Relaxed structures: CdSnPSb

In CdSnPSb, one P atom in 7 was replaced by S, As or Se. All runs used one cell of 28 atoms, in which the atoms and the lattice relaxed.

CdSnPSb (R3m), relaxed in PBE (VASP):
{"group": "R3m", "cell": {"a": 4.432, "c": 21.932}, "sites": [["Cd", "3a", 0, 0, 0.5167], ["P", "3a", 0, 0, 0.8705], ["Sb", "3a", 0, 0, 0.3781], ["Sn", "3a", 0, 0, 0.9847]]}

S substituting for P in CdSnPSb (R3m), 1 in 7, relaxed in PBE (VASP):
{"group": "R3", "cell": {"a": 11.757, "c": 21.949}, "sites": [["Cd", "3a", 0, 0, 0.3413], ["Cd", "9b", 0.0498, 0.2483, 0.0101], ["Cd", "9b", 0.145, 0.7161, 0.341], ["P", "9b", 0.0495, 0.238, 0.653], ["P", "9b", 0.1414, 0.7125, 0.987], ["S", "3a", 0, 0, 0.9832], ["Sb", "3a", 0, 0, 0.4783], ["Sb", "9b", 0.0479, 0.2371, 0.1459], ["Sb", "9b", 0.1405, 0.7151, 0.4786], ["Sn", "3a", 0, 0, 0.8682], ["Sn", "9b", 0.0464, 0.237, 0.5383], ["Sn", "9b", 0.1432, 0.7147, 0.8724]]}

As substituting for P in CdSnPSb (R3m), 1 in 7, relaxed in PBE (VASP):
{"group": "R3", "cell": {"a": 11.763, "c": 21.958}, "sites": [["As", "3a", 0, 0, 0.438], ["Cd", "3a", 0, 0, 0.0887], ["Cd", "9b", 0.0464, 0.8086, 0.7547], ["Cd", "9b", 0.1363, 0.4201, 0.0875], ["P", "9b", 0.0456, 0.8092, 0.1093], ["P", "9b", 0.1436, 0.4309, 0.4421], ["Sb", "3a", 0, 0, 0.9498], ["Sb", "9b", 0.0481, 0.8097, 0.6164], ["Sb", "9b", 0.1424, 0.4278, 0.9495], ["Sn", "3a", 0, 0, 0.5567], ["Sn", "9b", 0.0477, 0.8094, 0.2234], ["Sn", "9b", 0.1432, 0.429, 0.5562]]}

Se substituting for P in CdSnPSb (R3m), 1 in 7, relaxed in PBE (VASP):
{"group": "R3", "cell": {"a": 11.796, "c": 21.975}, "sites": [["Cd", "3a", 0, 0, 0.198], ["Cd", "9b", 0.0518, 0.2568, 0.8679], ["Cd", "9b", 0.1434, 0.714, 0.1984], ["P", "9b", 0.0473, 0.2355, 0.5102], ["P", "9b", 0.1414, 0.7106, 0.8436], ["Sb", "3a", 0, 0, 0.3355], ["Sb", "9b", 0.0482, 0.2379, 0.0032], ["Sb", "9b", 0.1399, 0.716, 0.3354], ["Se", "3a", 0, 0, 0.8436], ["Sn", "3a", 0, 0, 0.723], ["Sn", "9b", 0.0459, 0.2363, 0.3957], ["Sn", "9b", 0.1432, 0.7148, 0.729]]}
